Relaxed structures: PrGeSi

Films of PrGeSi with (110) faces were cut to different thicknesses. Each has the bulk's composition, and bare surfaces. The in-plane lattice was held at the bulk's, and all atoms relaxed.

PrGeSi (Imma), spin-polarized, relaxed in PBEsol (our DFT code) (doubtful):
{"group": "Imma", "cell": {"a": 4.046, "b": 4.057, "c": 14.894}, "sites": [["Ge", "4e", 0, 0.25, 0.2015], ["Pr", "4e", 0, 0.25, 0.621], ["Si", "4e", 0, 0.25, 0.0382]]}

PrGeSi (Imma), spin-polarized, relaxed in r2SCAN (VASP) (doubtful: it relaxed to a cell whose proportions differ from the given one's by over 8%):
{"group": "Imma", "cell": {"a": 4.239, "b": 4.38, "c": 14.273}, "sites": [["Ge", "4e", 0, 0.25, 0.5441], ["Pr", "4e", 0, 0.25, 0.1273], ["Si", "4e", 0, 0.25, 0.7121]]}

The (110) surface of PrGeSi (Imma), 4.3 Å film, spin-polarized, relaxed in PBEsol (our DFT code) (doubtful):
9
Lattice="7.979 -0.0002 0 -2.0572 5.3478 0 0 0 15.8649" pbc="T T F"
Ge 6.507 1.904 6.447
Pr 4.383 4.014 6.479
Si 4.354 0.777 6.593
Ge 0.285 0.883 7.932
Si 2.702 1.813 7.932
Pr 0.453 4.018 7.932
Si 3.234 3.689 9.271
Pr 5.425 1.306 9.386
Ge 5.587 4.295 9.417
